Relaxed structures: Mo2SSe2Te

In Mo2SSe2Te, one Se atom in 8 (site 1 of 2) was replaced by P or Br. All runs used one cell of 24 atoms, in which the atoms and the lattice relaxed.

P substituting for Se (site 1 of 2) in Mo2SSe2Te (P3m1), 1 in 8, relaxed in PBE+D3(BJ) (VASP):
{"group": "P3m1", "cell": {"a": 6.588, "c": 12.673}, "sites": [["Mo", "1a", 0, 0, 0.7375], ["Mo", "1c", "2/3", "1/3", 0.2674], ["Mo", "3d", 0.0002, 0.5001, 0.7363], ["Mo", "3d", 0.1644, 0.3288, 0.2674], ["P", "1a", 0, 0, 0.3833], ["S", "1c", "2/3", "1/3", 0.6183], ["S", "3d", 0.1654, 0.3308, 0.6181], ["Se", "1c", "2/3", "1/3", 0.8693], ["Se", "3d", 0.0011, 0.5006, 0.3966], ["Se", "3d", 0.1671, 0.3343, 0.8696], ["Te", "1a", 0, 0, 0.1133], ["Te", "3d", 0.5005, 0.0009, 0.1156]]}

Br substituting for Se (site 1 of 2) in Mo2SSe2Te (P3m1), 1 in 8, relaxed in PBE+D3(BJ) (VASP):
{"group": "P3m1", "cell": {"a": 6.58, "c": 12.832}, "sites": [["Br", "1a", 0, 0, 0.397], ["Mo", "1a", 0, 0, 0.739], ["Mo", "1c", "2/3", "1/3", 0.2626], ["Mo", "3d", 0.1686, 0.3372, 0.2628], ["Mo", "3d", 0.5001, 0.0001, 0.739], ["S", "1c", "2/3", "1/3", 0.6216], ["S", "3d", 0.1668, 0.3337, 0.6218], ["Se", "1c", "2/3", "1/3", 0.8707], ["Se", "3d", 0.1666, 0.3333, 0.8707], ["Se", "3d", 0.5003, 0.0007, 0.3925], ["Te", "1a", 0, 0, 0.113], ["Te", "3d", 0.0012, 0.5006, 0.1118]]}
